Mn3Fe3C (Fd-3m)

The starting structure is that of V3Fe3C (Fd-3m), with V replaced by Mn.

VASP relaxed the atoms and the lattice in PBE, with PBE PAW potentials (C, Mn_pv, Fe_pv), a 520 eV cutoff, Gaussian smearing of 0.1 eV and 4×4×4 k-points along the computed cell's own vectors. The spins are collinear and spin–orbit coupling is left out, so no moment has an orbital part. An atom's moment is the part within a sphere round it, so the atoms' moments needn't add up to the cell's. In a test, such moments on V to Ni lay typically 0.2 to 0.4 μB from measured ordered moments.

Computing times, on virtual CPUs of a shared Intel Xeon server
Method | k-points | Work | Runs | Total CPU time
PBE (VASP) | 4×4×4 | 1 cell of 28 atoms, relaxed | 2 | 79 min
A total includes any relaxation, mostly from another method's geometry, and further runs for band edges, spin states, other properties or references, whose cells and meshes can differ.

The PBE formation energy is against the pure elements, each relaxed by the same method, and has no fitted corrections. In a test on known compounds, such values lay typically 0.05 eV per atom from measured enthalpies, and over 0.18 in one case of ten.

The crystal is cubic (Fd-3m). Its 28-atom cell in JSON:
{"lattice_angstrom": [[0.0, 5.3282, 5.3282], [5.3282, 0.0, 5.3282], [5.3282, 5.3282, 0.0]], "species": ["C", "C", "C", "C", "Mn", "Mn", "Mn", "Mn", "Mn", "Mn", "Mn", "Mn", "Mn", "Mn", "Mn", "Mn", "Fe", "Fe", "Fe", "Fe", "Fe", "Fe", "Fe", "Fe", "Fe", "Fe", "Fe", "Fe"], "fractional": [[0.125, 0.625, 0.625], [0.625, 0.125, 0.625], [0.625, 0.625, 0.125], [0.625, 0.625, 0.625], [0.311, 0.311, 0.689], [0.689, 0.689, 0.311], [0.311, 0.689, 0.311], [0.689, 0.311, 0.689], [0.689, 0.311, 0.311], [0.311, 0.689, 0.689], [0.939, 0.939, 0.561], [0.561, 0.561, 0.939], [0.939, 0.561, 0.939], [0.561, 0.939, 0.561], [0.561, 0.939, 0.939], [0.939, 0.561, 0.561], [0.625, 0.125, 0.125], [0.125, 0.625, 0.125], [0.125, 0.125, 0.625], [0.125, 0.125, 0.125], [0.2518, 0.9161, 0.9161], [0.9161, 0.2518, 0.9161], [0.9161, 0.9161, 0.2518], [0.9161, 0.9161, 0.9161], [0.9982, 0.3339, 0.3339], [0.3339, 0.9982, 0.3339], [0.3339, 0.3339, 0.9982], [0.3339, 0.3339, 0.3339]]}

Spin moments in μB, in the same order of atoms:
PBE: −0.17 −0.17 −0.17 −0.17 2.33 2.33 2.33 2.33 2.33 2.33 2.33 2.33 2.33 2.33 2.33 2.33 1.68 1.68 1.68 1.68 1.78 1.78 1.78 1.78 1.78 1.78 1.78 1.78

Property | Method and value
Net spin moment of the 28-atom cell | PBE gives 47.97 μB
Formation energy | PBE gives 0.112 eV/atom
Volume | PBE gives 10.80 Å³ per atom

In PBE the state given has parallel spins, and no gap or one of under 0.1 eV. Its spins started with sizes of 4 μB on Mn and 3 μB on Fe. The crystal was relaxed from a start with parallel spins. No other order was tried, so the true one is left open. The relaxation kept the symmetry of the atoms and their starting spins. Any distortions of under 0.02 Å were then averaged out.

As the formation energy is positive, the crystal is unstable against its elements in this method.